Crystal record: ErCr6Sn6 (Cmmm)

The starting structure is that of LuMn6Sn6 (P6/mmm), with Lu replaced by Er, and Mn replaced by Cr.

VASP relaxed the atoms and the lattice in PBE, with PBE PAW potentials (Cr_pv, Sn_d, Er_3), a 520 eV cutoff, Gaussian smearing of 0.1 eV and 6×6×3 k-points along the computed cell's own vectors. The spins are collinear and spin–orbit coupling is left out, so no moment has an orbital part. An atom's moment is the part within a sphere round it, so the atoms' moments needn't add up to the cell's. In a test, such moments on V to Ni lay typically 0.2 to 0.4 μB from measured ordered moments. In a test, a search of spin orders like the one below ended with antiparallel spins for three in four known antiferromagnets, and with parallel ones for seven in eight ferromagnets.

Computing times, on virtual CPUs of a shared server
Method | k-points | Work | Runs | Total CPU time
PBE (VASP) | 6×6×3 | 1 cell of 13 atoms, relaxed | 14 | 11 h
A total includes any relaxation, mostly from another method's geometry, and further runs for band edges, spin states, other properties or references, whose cells and meshes can differ.

The 4f electrons of Er are frozen in the core, as in Er³⁺, so no computed moment includes theirs. By Hund's rules the free ion has 9 μB, from spin and orbit together, and a crystal's field can lower that. The PBE formation energy is against the pure elements, each relaxed by the same method, and has no fitted corrections. In a test on known compounds, such values lay typically 0.05 eV per atom from measured enthalpies, and over 0.18 in one case of ten.

Net spin moment of the 13-atom cell, without the 4f electrons of Er: PBE gives 0.00 μB
Formation energy: PBE gives 0.058 eV/atom
Volume: PBE gives 18.70 Å³ per atom

In PBE the state given has antiparallel spins that cancel, and no gap or one of under 0.1 eV. Its spins started with sizes of 3 μB on Cr. The crystal was first relaxed from a start with parallel spins, and two other patterns of signs were then tried at that geometry. The lower lay 12 meV per atom of Cr below the first state, so it was relaxed in its turn and is the one given. The first had parallel spins, with a net moment of 3.40 μB for this cell. An order that wasn't tried may lie lower. The relaxation kept the symmetry of the atoms and their starting spins. Any distortions of under 0.02 Å were then averaged out. The crystal started in the space group P6/mmm and ended in Cmmm. That change may belong to this one state at 0 K, and need not be seen in a sample.

As the formation energy is positive, the crystal is unstable against its elements in this method.

The crystal is orthorhombic (Cmmm). Its 13-atom cell in JSON:
{"lattice_angstrom": [[5.4857, -0.1091, 0.0], [-2.8374, 4.9145, 0.0], [0.0, 0.0, 9.1227]], "species": ["Cr", "Cr", "Cr", "Cr", "Cr", "Cr", "Sn", "Sn", "Sn", "Sn", "Sn", "Sn", "Er"], "fractional": [[0.5, 0.5, 0.7526], [0.5, 0.0, 0.7526], [0.0, 0.5, 0.7524], [0.5, 0.5, 0.2474], [0.5, 0.0, 0.2474], [0.0, 0.5, 0.2476], [0.6613, 0.3306, 0.0], [0.3387, 0.6694, 0.0], [0.6635, 0.3317, 0.5], [0.3365, 0.6683, 0.5], [0.0, 0.0, 0.6651], [0.0, 0.0, 0.3349], [0.0, 0.0, 0.0]]}

Spin moments in μB, without the 4f electrons of Er, in the same order of atoms:
PBE: 2.47 2.47 −2.40 −2.47 −2.47 2.40 0.00 0.00 0.00 0.00 −0.04 0.04 0.00